Relaxed structures: PrLuSe3

In PrLuSe3, every Lu atom was replaced by Sc or Bi. Each began in the structure of PrLuSe3, and the atoms and the lattice relaxed within its symmetry.

PrLuSe3 (Cmcm), spin-polarized, relaxed in PBEsol (VASP):
{"group": "Cmcm", "cell": {"a": 3.964, "b": 12.859, "c": 9.829}, "sites": [["Lu", "4a", 0, 0, 0], ["Pr", "4c", 0, 0.2506, 0.75], ["Se", "4c", 0, 0.0867, 0.25], ["Se", "8f", 0, 0.3558, 0.0632]]}

PrBiSe3 (Cmcm), held on the lattice of PrLuSe3, spin-polarized, relaxed in PBEsol (VASP):
{"group": "Cmcm", "cell": {"a": 3.964, "b": 12.858, "c": 9.829}, "sites": [["Bi", "4a", 0, 0, 0], ["Pr", "4c", 0, 0.2448, 0.75], ["Se", "4c", 0, 0.0959, 0.25], ["Se", "8f", 0, 0.3426, 0.0552]]}
